Crystal record: AlTa4W5 (P4/mmm)

AlTa4W5 was modelled from TiTa4W5 (P4/mmm) by replacing Ti by Al.

How was it computed?
r2SCAN: meta-GGA DFT (VASP), gave the structure
PET-OMAD-S: machine-learned potential, relaxed for itself

Computing times, on virtual CPUs of a shared AMD EPYC server
Method | k-points | One run
r2SCAN (VASP) | 10×10×2 | 2.9 min on 6 CPUs
LAK (VASP) | 10×10×2 | 9.7 min on 4 CPUs
PET-OMAD-S | n/a | under 1 s on 1 CPU
One run is the wall time to compute the 10-atom cell from scratch, at fixed geometry with those k-points, plus any analysis of its bands, orbitals and charges, which differs between methods.

Optical values are for the mean permittivity over polarisations, from direct transitions, broadened by 0.1 eV or more, and lack excitons, local fields and phonons. They have a k-mesh of their own (14×14×4), which can leave them a few per cent off. Free electrons have Gaussian fillings of 0.2 eV here, and an assumed damping of 0.1 eV. In tests on known metals, the reflectance of orange or red light was typically 5 points off, but up to 30 in coloured ones such as copper and gold. In tests on known crystals, the index and extinction at 193 nm were typically 0.1 off, and at times 0.6. The density of states is a broadened average over interpolated bands, and can be 20% or more from the value at the Fermi level itself.

Where are the atoms?
The crystal is tetragonal (P4/mmm). Its primitive cell in fractional coordinates:
a, b, c = 3.281, 3.281, 15.406 Å; α, β, γ = 90°, 90°, 90°
Al 0 0 0
Ta 0 0 0.1896
Ta 0 0 0.8104
Ta 0 0 0.3965
Ta 0 0 0.6036
W 0.5 0.5 0.5
W 0.5 0.5 0.0882
W 0.5 0.5 0.9118
W 0.5 0.5 0.2938
W 0.5 0.5 0.7062

What does the calculation predict?
Property | r2SCAN | PET-OMAD-S
Formation energy (eV/atom) | −0.038 | −0.017
Volume per atom (Å³) | 16.58 | 16.26
Reflectance at 589 nm (%) | 56.7 | n/a
Refractive index at 589 nm | 2.90 | n/a
Extinction coefficient at 193 nm | 3.15 | n/a
Bulk modulus (GPa) | n/a | 229
Density of states at E_F (states/eV per atom) | 0.70 | n/a

It has no band gap in r2SCAN, and the states at the Fermi level are mainly W d and Ta d.

What is known of its stability?
At 0 K, PET-OMAD-S finds no imaginary vibration in a supercell of 40 atoms.